Crystal record: CsTaO3 (R-3)

CsTaO3 was derived from KNbO3 (R-3) by replacing Nb by Ta, then replacing K by Cs.

HSE06: hybrid DFT (our DFT code), gave the structure
r2SCAN: meta-GGA DFT (our DFT code), relaxed for itself
MACE-MPA-0: machine-learned potential, relaxed for itself
revTPSS: meta-GGA DFT (VASP), at the HSE06 geometry

Computing times, on virtual CPUs of a shared AMD EPYC server
Method | k-points | One run
HSE06 (our DFT code) | 5×5×5 | 60 s on 2 CPUs
r2SCAN (our DFT code) | 5×5×5 | 35 s on 1 CPU
revTPSS (VASP) | 5×5×5 | not given
TASK (VASP) | 5×5×5 | not given
DD-RSH-CAM (our DFT code) | 3×3×3 | 50 s on 1 CPU
HSE06+BSE (VASP) | 5×5×5 | not given
MACE-MPA-0 | n/a | under 1 s on 1 CPU
One run is the wall time to compute the 10-atom cell from scratch, at fixed geometry with those k-points, plus any analysis of its bands, orbitals and charges, which differs between methods. One run of DD-RSH-CAM (our DFT code) leaves out the run for its permittivity. The time of a method with +BSE in its name includes its semilocal bands and screening, but not the run whose gap it borrows.

Property | Method and value
Band gap (eV) | HSE06 gives 5.71, r2SCAN gives 4.69, revTPSS gives 4.38
Formation energy (eV/atom) | HSE06 gives −2.663, r2SCAN gives −2.822, MACE-MPA-0 gives −2.749
Volume per atom (Å³) | HSE06 gives 18.89, r2SCAN gives 18.12, MACE-MPA-0 gives 19.35
Bulk modulus (GPa) | MACE-MPA-0 gives 48
Harmonic-mean electron mass (m_e) | r2SCAN gives 0.976, revTPSS gives 0.967
Harmonic-mean hole mass (m_e) | revTPSS gives 1.60
Shear modulus (GPa) | MACE-MPA-0 gives 28

TASK in the program VASP disagrees on the harmonic-mean electron mass, giving 7.528 m_e. The hybrid DD-RSH-CAM in our DFT code disagrees on the band gap, giving 7.53 eV. Excitons were added by the Bethe-Salpeter equation (HSE06+BSE, in VASP), on PBEsol bands moved rigidly to the gap of HSE06. In tests, such excitons' binding energies lay up to 35% above those of published calculations. The ions are held still. In a polar crystal their screening weakens the real binding, at times severalfold if it is well under 1 eV. The equation's k-mesh and limited bands can put its refractive index 5% off, or 10% near the absorption edge. HSE06's gap is often 1 to 3 eV too narrow in a wide-gap crystal, and about 1 eV in a thin film, which puts the excitons too low by as much, and an index up to 15% too high. In HSE06+BSE, the lowest direct exciton's binding energy is 1.26 eV, the lowest bright exciton's energy is 4.53 eV and the mean refractive index at 589 nm is 1.97. The binding energy counts from the smallest direct gap, and that exciton is dark or weak.

At 0 K, HSE06 finds no imaginary vibration at the zone centre.

The crystal is trigonal (R-3). Its primitive cell in extended XYZ format, in Å:
10
Lattice="2.7462 1.5855 7.2297 -2.7462 1.5855 7.2297 0 -3.171 7.2297" pbc="T T T"
O -0.324 1.594 8.394
O 0.324 -1.594 13.295
O 1.543 -0.516 8.394
O -1.543 0.516 13.295
O -1.218 -1.078 8.394
O 1.218 1.078 13.295
Cs 0 0 19.026
Cs 0 0 2.663
Ta 0 0 14.41
Ta 0 0 7.279

Cs has 3 O at 2.85 Å; Ta has 6 O at 1.97 to 2.02 Å.